Relaxed structures: Sn3Ge4Si5

One point defect at a time was put into Sn3Ge4Si5: Si vacancy (site 2 of 5); Si-on-Ge antisite (site 2 of 4); Ge-on-Sn antisite (site 3 of 3). The perfect cell has 36 atoms. Its lattice was held, and the atoms relaxed.

Sn3Ge4Si5 (P3m1), relaxed in r2SCAN (VASP):
{"group": "P3m1", "cell": {"a": 4.085, "c": 20.295}, "sites": [["Ge", "1b", "1/3", "2/3", 0.1872], ["Ge", "1b", "1/3", "2/3", 0.3098], ["Ge", "1b", "1/3", "2/3", 0.5256], ["Ge", "1b", "1/3", "2/3", 0.8558], ["Si", "1a", 0, 0, 0.1506], ["Si", "1a", 0, 0, 0.3463], ["Si", "1a", 0, 0, 0.8191], ["Si", "1b", "1/3", "2/3", 0.6432], ["Si", "1b", "1/3", "2/3", 0.9749], ["Sn", "1a", 0, 0, 0.0219], ["Sn", "1a", 0, 0, 0.4747], ["Sn", "1a", 0, 0, 0.6907]]}

Sn3Ge4Si5 (P3m1), relaxed in LAK (VASP):
{"group": "P3m1", "cell": {"a": 4.147, "c": 20.615}, "sites": [["Ge", "1b", "1/3", "2/3", 0.1869], ["Ge", "1b", "1/3", "2/3", 0.3099], ["Ge", "1b", "1/3", "2/3", 0.526], ["Ge", "1b", "1/3", "2/3", 0.8562], ["Si", "1a", 0, 0, 0.1501], ["Si", "1a", 0, 0, 0.3468], ["Si", "1a", 0, 0, 0.8188], ["Si", "1b", "1/3", "2/3", 0.6434], ["Si", "1b", "1/3", "2/3", 0.9749], ["Sn", "1a", 0, 0, 0.0215], ["Sn", "1a", 0, 0, 0.4752], ["Sn", "1a", 0, 0, 0.6904]]}

Sn3Ge4Si5 (P3m1), relaxed in PBE (CP2K):
{"group": "P3m1", "cell": {"a": 4.143, "c": 20.541}, "sites": [["Ge", "1b", "1/3", "2/3", 0.1441], ["Ge", "1b", "1/3", "2/3", 0.4742], ["Ge", "1b", "1/3", "2/3", 0.6901], ["Ge", "1b", "1/3", "2/3", 0.8132], ["Si", "1a", 0, 0, 0.1809], ["Si", "1a", 0, 0, 0.6535], ["Si", "1a", 0, 0, 0.8497], ["Si", "1b", "1/3", "2/3", 0.0249], ["Si", "1b", "1/3", "2/3", 0.3563], ["Sn", "1a", 0, 0, 0.3094], ["Sn", "1a", 0, 0, 0.5251], ["Sn", "1a", 0, 0, 0.9785]]}

A neutral Si vacancy (site 2 of 5) in Sn3Ge4Si5 (P3m1), 36-atom cell, relaxed in r2SCAN (VASP):
{"group": "P31m", "cell": {"a": 7.076, "c": 20.295}, "sites": [["Ge", "3c", 0, 0.6477, 0.3186], ["Ge", "3c", 0, 0.6638, 0.8577], ["Ge", "3c", 0, 0.6676, 0.1947], ["Ge", "3c", 0, 0.744, 0.5199], ["Si", "1a", 0, 0, 0.1566], ["Si", "1a", 0, 0, 0.8234], ["Si", "2b", "1/3", "2/3", 0.1571], ["Si", "2b", "1/3", "2/3", 0.3563], ["Si", "2b", "1/3", "2/3", 0.8172], ["Si", "3c", 0, 0.6652, 0.978], ["Si", "3c", 0, 0.6777, 0.639], ["Sn", "1a", 0, 0, 0.0262], ["Sn", "1a", 0, 0, 0.3692], ["Sn", "1a", 0, 0, 0.6959], ["Sn", "2b", "1/3", "2/3", 0.0271], ["Sn", "2b", "1/3", "2/3", 0.4862], ["Sn", "2b", "1/3", "2/3", 0.6855]]}

A neutral Si vacancy (site 2 of 5) in Sn3Ge4Si5 (P3m1), 36-atom cell, relaxed in LDA (GPAW):
{"group": "P31m", "cell": {"a": 7.009, "c": 20.082}, "sites": [["Ge", "3c", 0, 0.6533, 0.3194], ["Ge", "3c", 0, 0.6634, 0.8573], ["Ge", "3c", 0, 0.6678, 0.1955], ["Ge", "3c", 0, 0.7521, 0.5174], ["Si", "1a", 0, 0, 0.1568], ["Si", "1a", 0, 0, 0.8236], ["Si", "2b", "1/3", "2/3", 0.1577], ["Si", "2b", "1/3", "2/3", 0.3564], ["Si", "2b", "1/3", "2/3", 0.8166], ["Si", "3c", 0, 0.6649, 0.9783], ["Si", "3c", 0, 0.6784, 0.6372], ["Sn", "1a", 0, 0, 0.0265], ["Sn", "1a", 0, 0, 0.3752], ["Sn", "1a", 0, 0, 0.6961], ["Sn", "2b", "1/3", "2/3", 0.0279], ["Sn", "2b", "1/3", "2/3", 0.4864], ["Sn", "2b", "1/3", "2/3", 0.6851]]}

A neutral Si vacancy (site 2 of 5) in Sn3Ge4Si5 (P3m1), 36-atom cell, relaxed in PBE (CP2K):
{"group": "P31m", "cell": {"a": 7.176, "c": 20.541}, "sites": [["Ge", "3c", 0, 0.6487, 0.3185], ["Ge", "3c", 0, 0.6638, 0.8578], ["Ge", "3c", 0, 0.6671, 0.1941], ["Ge", "3c", 0, 0.7481, 0.5207], ["Si", "1a", 0, 0, 0.1562], ["Si", "1a", 0, 0, 0.8238], ["Si", "2b", "1/3", "2/3", 0.1563], ["Si", "2b", "1/3", "2/3", 0.3556], ["Si", "2b", "1/3", "2/3", 0.8173], ["Si", "3c", 0, 0.6653, 0.9781], ["Si", "3c", 0, 0.6778, 0.6396], ["Sn", "1a", 0, 0, 0.0257], ["Sn", "1a", 0, 0, 0.3712], ["Sn", "1a", 0, 0, 0.6964], ["Sn", "2b", "1/3", "2/3", 0.0264], ["Sn", "2b", "1/3", "2/3", 0.4855], ["Sn", "2b", "1/3", "2/3", 0.6857]]}

A neutral Si-on-Ge antisite (site 2 of 4) in Sn3Ge4Si5 (P3m1), 36-atom cell, relaxed in r2SCAN (VASP):
{"group": "P31m", "cell": {"a": 7.076, "c": 20.295}, "sites": [["Ge", "1a", 0, 0, 0.1892], ["Ge", "1a", 0, 0, 0.5263], ["Ge", "1a", 0, 0, 0.8555], ["Ge", "2b", "1/3", "2/3", 0.1872], ["Ge", "2b", "1/3", "2/3", 0.3098], ["Ge", "2b", "1/3", "2/3", 0.5248], ["Ge", "2b", "1/3", "2/3", 0.8561], ["Si", "1a", 0, 0, 0.3097], ["Si", "1a", 0, 0, 0.6438], ["Si", "1a", 0, 0, 0.9747], ["Si", "2b", "1/3", "2/3", 0.6426], ["Si", "2b", "1/3", "2/3", 0.9753], ["Si", "3c", 0, 0.3276, 0.3457], ["Si", "3c", 0, 0.3327, 0.1511], ["Si", "3c", 0, 0.3338, 0.8192], ["Sn", "3c", 0, 0.3318, 0.4743], ["Sn", "3c", 0, 0.3327, 0.0223], ["Sn", "3c", 0, 0.3341, 0.6906]]}

A neutral Si-on-Ge antisite (site 2 of 4) in Sn3Ge4Si5 (P3m1), 36-atom cell, relaxed in LDA (GPAW):
{"group": "P31m", "cell": {"a": 7.009, "c": 20.082}, "sites": [["Ge", "1a", 0, 0, 0.1892], ["Ge", "1a", 0, 0, 0.5259], ["Ge", "1a", 0, 0, 0.8553], ["Ge", "2b", "1/3", "2/3", 0.1872], ["Ge", "2b", "1/3", "2/3", 0.3098], ["Ge", "2b", "1/3", "2/3", 0.5243], ["Ge", "2b", "1/3", "2/3", 0.8559], ["Si", "1a", 0, 0, 0.3099], ["Si", "1a", 0, 0, 0.644], ["Si", "1a", 0, 0, 0.975], ["Si", "2b", "1/3", "2/3", 0.6427], ["Si", "2b", "1/3", "2/3", 0.9756], ["Si", "3c", 0, 0.3278, 0.3457], ["Si", "3c", 0, 0.3326, 0.1511], ["Si", "3c", 0, 0.3338, 0.8191], ["Sn", "3c", 0, 0.3318, 0.4741], ["Sn", "3c", 0, 0.3327, 0.0225], ["Sn", "3c", 0, 0.3342, 0.6907]]}

A neutral Si-on-Ge antisite (site 2 of 4) in Sn3Ge4Si5 (P3m1), 36-atom cell, relaxed in PBE (CP2K):
{"group": "P31m", "cell": {"a": 7.176, "c": 20.541}, "sites": [["Ge", "1a", 0, 0, 0.1894], ["Ge", "1a", 0, 0, 0.5266], ["Ge", "1a", 0, 0, 0.8556], ["Ge", "2b", "1/3", "2/3", 0.1869], ["Ge", "2b", "1/3", "2/3", 0.3097], ["Ge", "2b", "1/3", "2/3", 0.5247], ["Ge", "2b", "1/3", "2/3", 0.8563], ["Si", "1a", 0, 0, 0.31], ["Si", "1a", 0, 0, 0.6443], ["Si", "1a", 0, 0, 0.9749], ["Si", "2b", "1/3", "2/3", 0.6428], ["Si", "2b", "1/3", "2/3", 0.9757], ["Si", "3c", 0, 0.326, 0.3456], ["Si", "3c", 0, 0.3325, 0.1509], ["Si", "3c", 0, 0.3339, 0.8191], ["Sn", "3c", 0, 0.3313, 0.4743], ["Sn", "3c", 0, 0.3326, 0.0219], ["Sn", "3c", 0, 0.3343, 0.6904]]}

A neutral Ge-on-Sn antisite (site 3 of 3) in Sn3Ge4Si5 (P3m1), 36-atom cell, relaxed in r2SCAN (VASP):
{"group": "P31m", "cell": {"a": 7.076, "c": 20.295}, "sites": [["Ge", "1a", 0, 0, 0.6904], ["Ge", "3c", 0, 0.6653, 0.3104], ["Ge", "3c", 0, 0.6656, 0.1872], ["Ge", "3c", 0, 0.6688, 0.8536], ["Ge", "3c", 0, 0.6712, 0.5281], ["Si", "1a", 0, 0, 0.1511], ["Si", "1a", 0, 0, 0.3457], ["Si", "1a", 0, 0, 0.8122], ["Si", "2b", "1/3", "2/3", 0.1496], ["Si", "2b", "1/3", "2/3", 0.3483], ["Si", "2b", "1/3", "2/3", 0.8183], ["Si", "3c", 0, 0.6689, 0.9731], ["Si", "3c", 0, 0.6846, 0.6464], ["Sn", "1a", 0, 0, 0.0221], ["Sn", "1a", 0, 0, 0.4738], ["Sn", "2b", "1/3", "2/3", 0.0202], ["Sn", "2b", "1/3", "2/3", 0.4778], ["Sn", "2b", "1/3", "2/3", 0.6902]]}

A neutral Ge-on-Sn antisite (site 3 of 3) in Sn3Ge4Si5 (P3m1), 36-atom cell, relaxed in LDA (GPAW):
{"group": "P31m", "cell": {"a": 7.009, "c": 20.082}, "sites": [["Ge", "1a", 0, 0, 0.6906], ["Ge", "3c", 0, 0.6652, 0.3104], ["Ge", "3c", 0, 0.6655, 0.1872], ["Ge", "3c", 0, 0.6689, 0.8534], ["Ge", "3c", 0, 0.6711, 0.5276], ["Si", "1a", 0, 0, 0.1513], ["Si", "1a", 0, 0, 0.3455], ["Si", "1a", 0, 0, 0.8124], ["Si", "2b", "1/3", "2/3", 0.1496], ["Si", "2b", "1/3", "2/3", 0.3483], ["Si", "2b", "1/3", "2/3", 0.8183], ["Si", "3c", 0, 0.6689, 0.9735], ["Si", "3c", 0, 0.6839, 0.6465], ["Sn", "1a", 0, 0, 0.0225], ["Sn", "1a", 0, 0, 0.4735], ["Sn", "2b", "1/3", "2/3", 0.0204], ["Sn", "2b", "1/3", "2/3", 0.4776], ["Sn", "2b", "1/3", "2/3", 0.6902]]}

A neutral Ge-on-Sn antisite (site 3 of 3) in Sn3Ge4Si5 (P3m1), 36-atom cell, relaxed in LAK (VASP):
{"group": "P31m", "cell": {"a": 7.182, "c": 20.615}, "sites": [["Ge", "1a", 0, 0, 0.6899], ["Ge", "3c", 0, 0.6657, 0.3106], ["Ge", "3c", 0, 0.6659, 0.1869], ["Ge", "3c", 0, 0.6685, 0.8539], ["Ge", "3c", 0, 0.6711, 0.5283], ["Si", "1a", 0, 0, 0.1503], ["Si", "1a", 0, 0, 0.3465], ["Si", "1a", 0, 0, 0.8118], ["Si", "2b", "1/3", "2/3", 0.1492], ["Si", "2b", "1/3", "2/3", 0.3487], ["Si", "2b", "1/3", "2/3", 0.8178], ["Si", "3c", 0, 0.6685, 0.9732], ["Si", "3c", 0, 0.6843, 0.6465], ["Sn", "1a", 0, 0, 0.0213], ["Sn", "1a", 0, 0, 0.4746], ["Sn", "2b", "1/3", "2/3", 0.0198], ["Sn", "2b", "1/3", "2/3", 0.4783], ["Sn", "2b", "1/3", "2/3", 0.6899]]}

A neutral Ge-on-Sn antisite (site 3 of 3) in Sn3Ge4Si5 (P3m1), 36-atom cell, relaxed in PBE (CP2K):
{"group": "P31m", "cell": {"a": 7.176, "c": 20.541}, "sites": [["Ge", "1a", 0, 0, 0.6905], ["Ge", "3c", 0, 0.6654, 0.3104], ["Ge", "3c", 0, 0.6656, 0.1868], ["Ge", "3c", 0, 0.6686, 0.8538], ["Ge", "3c", 0, 0.6713, 0.5282], ["Si", "1a", 0, 0, 0.1507], ["Si", "1a", 0, 0, 0.3457], ["Si", "1a", 0, 0, 0.8124], ["Si", "2b", "1/3", "2/3", 0.1492], ["Si", "2b", "1/3", "2/3", 0.3483], ["Si", "2b", "1/3", "2/3", 0.8183], ["Si", "3c", 0, 0.6687, 0.9734], ["Si", "3c", 0, 0.6844, 0.6467], ["Sn", "1a", 0, 0, 0.0216], ["Sn", "1a", 0, 0, 0.4739], ["Sn", "2b", "1/3", "2/3", 0.0197], ["Sn", "2b", "1/3", "2/3", 0.4779], ["Sn", "2b", "1/3", "2/3", 0.6902]]}
